Computed properties of Zn2C (Pnnm)

This crystal was modelled from Cu2C (Pnnm; itself made from Fe2C by substitution) by replacing Cu by Zn.

How was it computed?
PBEsol: plane-wave DFT (GPAW), gave the structure
PET-MAD-S 1.6: machine-learned potential, relaxed for itself

Computing times, on virtual CPUs of a shared Intel Xeon server
Method | k-points | One run
PBEsol (GPAW) | 8×9×11 | 5.4 min on 2 CPUs
r2SCAN (VASP) | 8×9×11 | not given
PET-MAD-S 1.6 | n/a | under 1 s on 1 CPU
One run is the wall time to compute the 6-atom cell from scratch, at fixed geometry with those k-points, plus any analysis of its bands, orbitals and charges, which differs between methods.

The relaxed crystal lies within 0.1 Å of the higher symmetry P42/mnm. In a test of crystals so near a higher symmetry, about one in twenty had stopped over 1 meV per atom short of its minimum. The formation energy's elemental references include diamond-cubic C. The density of states is a broadened average over interpolated bands, and can be 20% or more from the value at the Fermi level itself.

What does the calculation predict?
Property | PBEsol | PET-MAD-S 1.6
Formation energy (eV/atom) | 0.632 | 0.534
Volume per atom (Å³) | 12.20 | 12.36
Bulk modulus (GPa) | n/a | 132
Density of states at E_F (states/eV per atom) | 0.10 | n/a

It has no band gap in PBEsol, and the states at the Fermi level are mainly Zn p, C p and Zn d.

What is known of its stability?
At 0 K, PET-MAD-S 1.6 finds no imaginary vibration in a supercell of 48 atoms. In PBEsol it is unstable against its elements.

Where are the atoms?
The crystal is orthorhombic (Pnnm). Its primitive cell in extended XYZ format, in Å:
6
Lattice="4.7115 0 0 0 4.7469 0 0 0 3.272" pbc="T T T"
C 2.356 2.373 1.636
C 0 0 0
Zn 0.941 0.949 1.636
Zn 3.77 3.798 1.636
Zn 1.415 3.322 0
Zn 3.297 1.425 0